Relaxed structures: Ba2CuO3

In Ba2CuO3, one O atom in 15 (next to 2 Cu) was replaced by H, As or Br. All runs used one cell of 30 atoms, in which the atoms and the lattice relaxed.

H substituting for O (next to 2 Cu) in Ba2CuO3 (Immm), 1 in 15, relaxed in r2SCAN:
{"group": "C2/m", "cell": {"a": 12.109, "b": 12.978, "c": 8.648, "beta": 131.1}, "sites": [["Ba", "4g", 0, 0.1439, 0], ["Ba", "8j", 0.1006, 0.3535, 0.397], ["Ba", "8j", 0.2003, 0.1447, 0.8016], ["Cu", "2b", 0, 0.5, 0], ["Cu", "4i", 0.1005, 0, 0.4002], ["Cu", "4i", 0.1944, 0.5, 0.7912], ["H", "2d", 0, 0.5, 0.5], ["O", "4g", 0, 0.3529, 0], ["O", "4i", 0.0856, 0, 0.8784], ["O", "4i", 0.2138, 0.5, 0.3204], ["O", "8j", 0.1008, 0.1495, 0.4007], ["O", "8j", 0.1953, 0.3545, 0.792]]}

H substituting for O (next to 2 Cu) in Ba2CuO3 (Immm), 1 in 15, relaxed in PBEsol:
{"group": "C2/m", "cell": {"a": 12.015, "b": 12.873, "c": 8.571, "beta": 131.52}, "sites": [["Ba", "4g", 0, 0.1438, 0], ["Ba", "8j", 0.1011, 0.3533, 0.397], ["Ba", "8j", 0.1997, 0.145, 0.8011], ["Cu", "2b", 0, 0.5, 0], ["Cu", "4i", 0.1006, 0, 0.4008], ["Cu", "4i", 0.1934, 0.5, 0.7898], ["H", "2d", 0, 0.5, 0.5], ["O", "4g", 0, 0.3512, 0], ["O", "4i", 0.0926, 0, 0.889], ["O", "4i", 0.2067, 0.5, 0.3081], ["O", "8j", 0.1011, 0.1504, 0.4012], ["O", "8j", 0.1932, 0.3538, 0.789]]}

H substituting for O (next to 2 Cu) in Ba2CuO3 (Immm), 1 in 15, relaxed in HSE06:
{"group": "C2/m", "cell": {"a": 12.047, "b": 12.786, "c": 8.651, "beta": 129.1}, "sites": [["Ba", "4g", 0, 0.1435, 0], ["Ba", "8j", 0.0985, 0.3527, 0.3966], ["Ba", "8j", 0.2041, 0.1439, 0.8071], ["Cu", "2b", 0, 0.5, 0], ["Cu", "4i", 0.1025, 0, 0.4022], ["Cu", "4i", 0.189, 0.5, 0.7824], ["H", "2d", 0, 0.5, 0.5], ["O", "4g", 0, 0.3526, 0], ["O", "4i", 0.0672, 0, 0.851], ["O", "4i", 0.227, 0.5, 0.3445], ["O", "8j", 0.1022, 0.1477, 0.4025], ["O", "8j", 0.1979, 0.3517, 0.7957]]}

As substituting for O (next to 2 Cu) in Ba2CuO3 (Immm), 1 in 15, relaxed in r2SCAN:
{"group": "C2/m", "cell": {"a": 12.311, "b": 12.977, "c": 9.201, "beta": 131.64}, "sites": [["As", "2d", 0, 0.5, 0.5], ["Ba", "4g", 0, 0.1412, 0], ["Ba", "8j", 0.0999, 0.3464, 0.3613], ["Ba", "8j", 0.1919, 0.1477, 0.7956], ["Cu", "2b", 0, 0.5, 0], ["Cu", "4i", 0.1028, 0, 0.4026], ["Cu", "4i", 0.2136, 0.5, 0.839], ["O", "4g", 0, 0.3547, 0], ["O", "4i", 0.0714, 0, 0.863], ["O", "4i", 0.2306, 0.5, 0.3302], ["O", "8j", 0.1025, 0.1464, 0.3987], ["O", "8j", 0.2136, 0.3548, 0.8446]]}

As substituting for O (next to 2 Cu) in Ba2CuO3 (Immm), 1 in 15, relaxed in PBEsol:
{"group": "C2/m", "cell": {"a": 12.224, "b": 12.936, "c": 8.992, "beta": 131.96}, "sites": [["As", "2d", 0, 0.5, 0.5], ["Ba", "4g", 0, 0.1414, 0], ["Ba", "8j", 0.102, 0.3458, 0.3667], ["Ba", "8j", 0.1923, 0.1474, 0.7956], ["Cu", "2b", 0, 0.5, 0], ["Cu", "4i", 0.1043, 0, 0.4062], ["Cu", "4i", 0.2166, 0.5, 0.839], ["O", "4g", 0, 0.353, 0], ["O", "4i", 0.0774, 0, 0.8704], ["O", "4i", 0.2191, 0.5, 0.3143], ["O", "8j", 0.103, 0.1476, 0.4013], ["O", "8j", 0.2106, 0.3536, 0.8335]]}

As substituting for O (next to 2 Cu) in Ba2CuO3 (Immm), 1 in 15, relaxed in HSE06:
{"group": "C2/m", "cell": {"a": 12.222, "b": 12.742, "c": 9.375, "beta": 129.68}, "sites": [["As", "2d", 0, 0.5, 0.5], ["Ba", "4g", 0, 0.3598, 0], ["Ba", "8j", 0.1095, 0.1482, 0.7994], ["Ba", "8j", 0.2496, 0.3472, 0.6524], ["Cu", "2a", 0, 0, 0], ["Cu", "4i", 0.1324, 0.5, 0.8369], ["Cu", "4i", 0.2026, 0, 0.5976], ["O", "4g", 0, 0.1474, 0], ["O", "4i", 0.0988, 0, 0.3455], ["O", "4i", 0.208, 0.5, 0.1538], ["O", "8j", 0.1443, 0.3552, 0.857], ["O", "8j", 0.2074, 0.147, 0.6021]]}

Br substituting for O (next to 2 Cu) in Ba2CuO3 (Immm), 1 in 15, relaxed in r2SCAN:
{"group": "C2/m", "cell": {"a": 12.172, "b": 12.862, "c": 9.253, "beta": 129.24}, "sites": [["Ba", "4g", 0, 0.359, 0], ["Ba", "8j", 0.1066, 0.1481, 0.7963], ["Ba", "8j", 0.2496, 0.3478, 0.6569], ["Br", "2d", 0, 0.5, 0.5], ["Cu", "2a", 0, 0, 0], ["Cu", "4i", 0.1487, 0.5, 0.8685], ["Cu", "4i", 0.2098, 0, 0.6033], ["O", "4g", 0, 0.1466, 0], ["O", "4i", 0.1026, 0, 0.3395], ["O", "4i", 0.2083, 0.5, 0.1411], ["O", "8j", 0.1485, 0.3531, 0.8608], ["O", "8j", 0.2193, 0.1491, 0.6119]]}

Br substituting for O (next to 2 Cu) in Ba2CuO3 (Immm), 1 in 15, relaxed in PBEsol:
{"group": "C2/m", "cell": {"a": 12.07, "b": 12.774, "c": 9.142, "beta": 129.74}, "sites": [["Ba", "4g", 0, 0.3589, 0], ["Ba", "8j", 0.1059, 0.148, 0.7957], ["Ba", "8j", 0.2477, 0.3474, 0.6547], ["Br", "2d", 0, 0.5, 0.5], ["Cu", "2a", 0, 0, 0], ["Cu", "4i", 0.1463, 0.5, 0.8647], ["Cu", "4i", 0.2089, 0, 0.6016], ["O", "4g", 0, 0.1477, 0], ["O", "4i", 0.1005, 0, 0.3316], ["O", "4i", 0.2078, 0.5, 0.137], ["O", "8j", 0.1462, 0.3522, 0.8572], ["O", "8j", 0.2181, 0.1499, 0.6108]]}

Br substituting for O (next to 2 Cu) in Ba2CuO3 (Immm), 1 in 15, relaxed in HSE06:
{"group": "C2/m", "cell": {"a": 12.064, "b": 12.644, "c": 9.394, "beta": 126.97}, "sites": [["Ba", "4g", 0, 0.3607, 0], ["Ba", "8j", 0.1157, 0.147, 0.8064], ["Ba", "8j", 0.2441, 0.1529, 0.3348], ["Br", "2d", 0, 0.5, 0.5], ["Cu", "2a", 0, 0, 0], ["Cu", "4i", 0.155, 0.5, 0.8638], ["Cu", "4i", 0.2091, 0, 0.5969], ["O", "4g", 0, 0.1484, 0], ["O", "4i", 0.1048, 0, 0.3505], ["O", "4i", 0.2057, 0.5, 0.1638], ["O", "8j", 0.1563, 0.3515, 0.8694], ["O", "8j", 0.2168, 0.1486, 0.604]]}
